Relaxed structures: Mg2Cd2Se3Te

In Mg2Cd2Se3Te, one Se atom in 12 (site 2 of 2) was replaced by S, Cl or Sb. All runs used one cell of 32 atoms, in which the atoms and the lattice relaxed.

Mg2Cd2Se3Te (C2), relaxed in HISS:
{"group": "C2", "cell": {"a": 13.706, "b": 6.135, "c": 6.133, "beta": 116.43}, "sites": [["Cd", "4c", 0.128, 0.4762, 0.8693], ["Mg", "4c", 0.1317, 0.0005, 0.3969], ["Se", "2b", 0, 0.2267, 0.5], ["Se", "4c", 0.2499, 0.7364, 0.7415], ["Te", "2a", 0, 0.7488, 0]]}

S substituting for Se (site 2 of 2) in Mg2Cd2Se3Te (C2), 1 in 12, relaxed in r2SCAN:
32
Lattice="-2.7397 6.1402 5.4928 -2.7375 -6.1404 5.4941 13.6906 -0.0024 0.0192" pbc="T T T"
Cd 4.667 -0.105 0.739
S 2.71 1.456 1.434
Mg 0.801 0.055 2.162
Se 5.458 -1.666 2.746
Se -1.336 1.377 2.733
Mg 3.353 3.016 3.248
Mg 3.385 -3.065 3.323
Mg 10.264 -0.005 3.332
Se 1.388 -1.613 4.064
Se 8.27 1.455 4.097
Se 1.403 4.522 4.074
Cd -0.598 -3.252 4.839
Cd 6.229 -0.14 4.786
Cd -0.628 2.925 4.771
Te 4.083 -4.609 5.514
Te -2.724 -1.556 5.501
Te 4.099 1.538 5.474
Te -2.722 4.625 5.505
Cd 8.834 -3.229 6.222
Cd 2 -0.152 6.218
Cd 8.861 2.933 6.256
Se 6.818 -1.618 6.936
Se -0.027 1.453 6.925
Se 6.816 4.523 6.937
Mg 4.827 -3.074 7.697
Mg -2.021 -0.002 7.681
Mg 4.803 3.081 7.668
Se 2.715 -1.716 8.242
Se -4.1 1.384 8.271
Mg 7.487 0.006 8.828
Se 5.47 1.449 9.56
Cd 3.446 -0.166 10.275

S substituting for Se (site 2 of 2) in Mg2Cd2Se3Te (C2), 1 in 12, relaxed in PBEsol:
32
Lattice="-2.7279 6.1035 5.4551 -2.7279 -6.1037 5.4553 13.6319 0 0.0165" pbc="T T T"
Cd 4.651 -0.098 0.73
S 2.71 1.444 1.401
Mg 0.804 0.056 2.147
Se 5.432 -1.636 2.726
Se -1.328 1.381 2.712
Mg 3.336 3 3.215
Mg 3.368 -3.045 3.294
Mg 10.221 -0.002 3.303
Se 1.369 -1.609 4.052
Se 8.226 1.441 4.087
Se 1.39 4.49 4.065
Cd -0.629 2.909 4.737
Cd -0.602 -3.232 4.808
Cd 6.196 -0.135 4.754
Te 4.08 1.523 5.434
Te 4.064 -4.587 5.475
Te -2.714 -1.557 5.464
Te -2.712 4.586 5.467
Cd 8.799 -3.208 6.174
Cd 1.996 -0.149 6.17
Cd 8.826 2.917 6.211
Se 6.797 -1.613 6.868
Se -0.018 1.439 6.857
Se 6.796 4.491 6.871
Mg 4.806 -3.052 7.649
Mg -2.012 0 7.632
Mg 4.78 3.067 7.618
Se 2.701 -1.689 8.185
Se -4.085 1.389 8.216
Mg 7.449 0.009 8.761
Se 5.432 1.436 9.51
Cd 3.424 -0.162 10.206

S substituting for Se (site 2 of 2) in Mg2Cd2Se3Te (C2), 1 in 12, relaxed in HISS:
32
Lattice="-2.7324 6.1184 5.472 -2.7311 -6.1186 5.4728 13.6624 -0.0014 0.0222" pbc="T T T"
Cd 4.659 -0.104 0.736
S 2.71 1.45 1.42
Mg 0.801 0.056 2.152
Se 5.447 -1.651 2.738
Se -1.332 1.38 2.723
Mg 3.348 3.004 3.235
Mg 3.38 -3.054 3.312
Mg 10.245 -0.005 3.323
Se 1.383 -1.609 4.057
Se 8.25 1.448 4.091
Se 1.398 4.504 4.066
Cd -0.597 -3.239 4.82
Cd 6.216 -0.138 4.771
Cd -0.625 2.916 4.753
Te 4.075 -4.598 5.494
Te -2.717 -1.557 5.48
Te 4.091 1.526 5.455
Te -2.716 4.601 5.485
Cd 8.817 -3.215 6.201
Cd 1.997 -0.15 6.195
Cd 8.843 2.924 6.234
Se 6.809 -1.613 6.905
Se -0.022 1.446 6.892
Se 6.808 4.505 6.906
Mg 4.794 3.071 7.64
Mg 4.817 -3.062 7.669
Mg -2.016 -0.002 7.651
Se 2.711 -1.701 8.213
Se -4.09 1.386 8.239
Mg 7.474 0.006 8.798
Se 5.458 1.443 9.534
Cd 3.442 -0.163 10.239

Cl substituting for Se (site 2 of 2) in Mg2Cd2Se3Te (C2), 1 in 12, relaxed in r2SCAN:
32
Lattice="-2.7614 6.1768 5.5635 -2.7564 -6.1715 5.56 13.7382 -0.0056 -0.0076" pbc="T T T"
Cd 4.864 -0.298 0.642
Cl 2.62 1.49 1.666
Mg 0.694 0.024 2.251
Se 5.512 -1.694 2.803
Se 12.344 1.395 2.78
Mg 3.408 -3.079 3.323
Mg 10.252 -0.01 3.349
Mg 3.384 3.083 3.418
Se 1.462 -1.566 4.109
Se 8.268 1.474 4.091
Se 1.351 4.504 4.056
Cd -0.621 -3.14 4.636
Cd 6.272 -0.144 4.851
Cd -0.674 2.921 4.851
Te 4.09 -4.613 5.544
Te 10.978 -1.578 5.546
Te 4.13 1.536 5.584
Te -2.732 4.679 5.591
Cd 8.852 2.96 6.25
Cd 8.832 -3.251 6.272
Cd 1.994 -0.131 6.323
Se 6.823 -1.633 7.015
Se -0.045 1.467 7.007
Se 6.825 4.557 7.002
Mg -2.041 0.001 7.736
Mg 4.815 -3.084 7.761
Mg 4.848 3.087 7.788
Se 2.7 -1.716 8.345
Se 9.592 1.37 8.278
Mg 7.5 -0.003 8.909
Se 5.5 1.446 9.675
Cd 3.461 -0.149 10.397

Cl substituting for Se (site 2 of 2) in Mg2Cd2Se3Te (C2), 1 in 12, relaxed in PBEsol:
32
Lattice="-2.7482 6.1473 5.5091 -2.7415 -6.1455 5.5105 13.6986 -0.0076 0.0077" pbc="T T T"
Cd 4.921 -0.346 0.641
Cl 2.649 1.483 1.543
Mg 0.729 0.037 2.216
Se 5.494 -1.686 2.809
Se -1.373 1.395 2.754
Mg 3.39 -3.079 3.295
Mg 10.224 -0.004 3.325
Mg 3.366 3.053 3.343
Se 1.343 4.471 4.041
Se 1.453 -1.562 4.094
Se 8.246 1.465 4.095
Cd -0.666 -3.043 4.566
Cd 6.261 -0.136 4.829
Cd -0.675 2.901 4.803
Te 4.087 -4.602 5.511
Te 10.915 -1.563 5.534
Te 4.12 1.525 5.518
Te -2.719 4.633 5.542
Cd 8.799 -3.256 6.231
Cd 8.838 2.943 6.222
Cd 2.012 -0.125 6.272
Se -0.026 1.447 6.922
Se 6.817 4.521 6.937
Se 6.819 -1.634 6.951
Mg 4.811 -3.065 7.721
Mg -2.018 0.012 7.688
Mg 4.837 3.063 7.729
Se 9.577 1.379 8.247
Se 2.695 -1.695 8.277
Mg 7.483 -0.011 8.848
Se 5.475 1.419 9.613
Cd 3.452 -0.161 10.318

Sb substituting for Se (site 2 of 2) in Mg2Cd2Se3Te (C2), 1 in 12, spin-polarized, relaxed in r2SCAN:
32
Lattice="-2.7327 6.1131 5.4714 -2.7541 -6.1597 5.5128 13.9575 0.024 0.141" pbc="T T T"
Cd 4.928 -0.127 0.816
Sb 2.724 1.435 1.489
Mg 0.525 -0.114 2.234
Se 5.643 -1.734 2.826
Se 12.489 1.419 2.912
Mg 3.485 -3.058 3.36
Mg 10.39 0.028 3.427
Mg 3.644 3.17 3.523
Se 1.429 -1.65 4.107
Se 8.355 1.446 4.117
Se 1.482 4.508 4.094
Cd -0.669 -3.249 4.759
Cd -0.57 2.899 4.791
Cd 6.359 -0.182 4.86
Te 4.283 -4.615 5.53
Te 11.187 -1.483 5.611
Te 4.248 1.491 5.632
Te 11.187 4.547 5.574
Cd 2.062 -0.171 6.246
Cd 9.035 2.883 6.258
Cd 9.096 -3.184 6.363
Se 0.033 1.431 6.947
Se 7.015 -1.625 7.022
Se 7.025 4.509 6.991
Mg 4.989 -3.073 7.73
Mg -1.985 -0.022 7.687
Mg 5.046 3.039 7.79
Se 2.93 -1.641 8.311
Se 9.833 1.372 8.297
Mg 7.756 -0.019 8.908
Se 5.777 1.447 9.683
Cd 3.734 -0.133 10.356

Sb substituting for Se (site 2 of 2) in Mg2Cd2Se3Te (C2), 1 in 12, spin-polarized, relaxed in PBEsol:
32
Lattice="-2.7346 6.0907 5.4482 -2.7303 -6.0948 5.455 13.9097 -0.0051 0.1438" pbc="T T T"
Cd 4.902 -0.138 0.807
Sb 2.737 1.411 1.487
Mg 0.505 -0.096 2.22
Se 5.638 -1.719 2.798
Se 12.44 1.418 2.909
Mg 3.478 -3.027 3.321
Mg 10.345 0.018 3.399
Mg 3.605 3.151 3.509
Se 1.422 -1.632 4.095
Se 8.314 1.424 4.109
Se 1.462 4.487 4.101
Cd -0.669 -3.219 4.716
Cd 6.326 -0.184 4.822
Cd -0.569 2.902 4.769
Te 4.282 -4.592 5.471
Te 11.166 -1.489 5.569
Te 4.237 1.472 5.602
Te 11.153 4.5 5.551
Cd 2.057 -0.151 6.206
Cd 9.002 2.869 6.211
Cd 9.074 -3.155 6.306
Se 0.044 1.436 6.887
Se 7.01 4.477 6.935
Se 7.007 -1.615 6.95
Mg -1.976 0.003 7.64
Mg 4.973 -3.043 7.66
Mg 5.032 3.024 7.749
Se 2.924 -1.604 8.245
Se 9.806 1.383 8.239
Mg 7.733 -0.01 8.838
Se 5.76 1.442 9.642
Cd 3.715 -0.112 10.273

Sb substituting for Se (site 2 of 2) in Mg2Cd2Se3Te (C2), 1 in 12, spin-polarized, relaxed in HISS (doubtful):
32
Lattice="-2.8318 6.1459 5.5359 -2.7466 -6.1537 5.5878 13.7511 -0.0978 -0.0772" pbc="T T T"
Cd 4.848 -0.265 0.678
Sb 2.664 1.266 1.311
Mg 0.475 -0.058 2.452
Se 5.579 -1.798 2.742
Se 12.226 1.37 2.75
Mg 3.432 -3.095 3.345
Mg 10.165 -0.051 3.288
Mg 3.366 3.103 3.502
Se 8.186 1.421 4.033
Se 1.399 -1.681 4.162
Cd -0.671 -3.233 4.795
Cd 6.225 -0.237 4.776
Cd -0.699 2.96 4.863
Te 10.957 -1.613 5.428
Te 4.182 -4.706 5.49
Te 4.095 1.414 5.548
Te -2.772 4.704 5.581
Cd 8.869 -3.276 6.23
Cd 8.831 2.893 6.156
Cd 1.929 -0.192 6.302
Se 6.823 -1.693 6.943
Se 6.791 4.46 6.892
Se -0.076 1.443 6.966
Mg 4.803 -3.142 7.686
Mg -2.095 0 7.722
Mg 4.836 2.972 7.723
Se 9.563 1.325 8.15
Se 2.697 -1.766 8.301
Mg 7.514 -0.063 8.832
Se -1.426 -1.663 9.614
Se 5.506 1.359 9.625
Cd 3.477 -0.217 10.326
